Computed properties of NiCuF6 (R-3)

The starting structure is a calculated one from the Materials Cloud three-dimensional crystals database, as copied in the data set Massive Atomic Diversity.

How was it computed?
VASP relaxed the cell in r2SCAN, with PBE PAW potentials (F, Ni, Cu), a 520 eV cutoff, Gaussian smearing of 0.1 eV. A copy was also relaxed with PBEsol (Quantum ESPRESSO).

Computing times, on virtual CPUs of a shared Intel Xeon server
Method | k-points | One run
r2SCAN (VASP) | 9×9×9 | not given
r2SCAN (GPAW) | 9×9×9 | 17 min on 8 CPUs
PBEsol (Quantum ESPRESSO) | 9×9×9 | not given
r2SCAN-L (VASP) | 9×9×9 | not given
RPA@r2SCAN (VASP) | n/a | not given
One run is the wall time to compute the 8-atom cell from scratch, at fixed geometry with those k-points, plus any analysis of its bands, orbitals and charges, which differs between methods. The RPA's time for a cell covers about twenty starts of its program, on the primitive cell and several k-meshes, which count as one run.

r2SCAN tends to overstate a metal's moments. r2SCAN often misses the gap of magnetic compounds like this one. The density of states is a broadened average over interpolated bands, and can be 20% or more from the value at the Fermi level itself. The spins were started parallel, and another order may lie lower.

What does the calculation predict?
Formation energy (eV/atom): PBEsol gives −1.492
Spin moment per atom (μB): PBEsol gives 0.12
Volume per atom (Å³): PBEsol gives 11.04
Density of states at E_F (states/eV per atom): PBEsol gives 0.43

The machine-learned potential MACE-MPA-0 disagrees on the volume per atom, giving 12.34 Å³. The hybrid HSE06 in the program VASP has no result, as it failed a test of convergence. PBEsol+DMFT in the program w2dynamics has no result, as it moved more charge than its fixed density allows.

What is known of its stability?
At 0 K, the machine-learned potential MACE-MPA-0 finds no imaginary vibration in a supercell of 64 atoms. The RPA's numerical error is about 5 meV per atom in a crystal with a clear gap and 15 in one without (40 in a magnetic metal), or at times three times that, so it doesn't resolve smaller differences. Its formation energies count from magnetic elements whose own energies can be 0.1 to 0.2 eV per atom off. In RPA@r2SCAN (VASP), at the r2SCAN geometry, this crystal's formation energy from the elements is −1.499 eV/atom.

Where are the atoms?
The crystal is trigonal (R-3). Its primitive cell in POSCAR format:
NiCuF6
1.0
2.3971 1.384 4.3328
-2.3971 1.384 4.3328
0 -2.7679 4.3328
F Ni Cu
6 1 1
Direct
0.122 0.3915 0.7421
0.878 0.6085 0.2579
0.3915 0.7421 0.122
0.6085 0.2579 0.878
0.7421 0.122 0.3915
0.2579 0.878 0.6085
0.5 0.5 0.5
0 0 0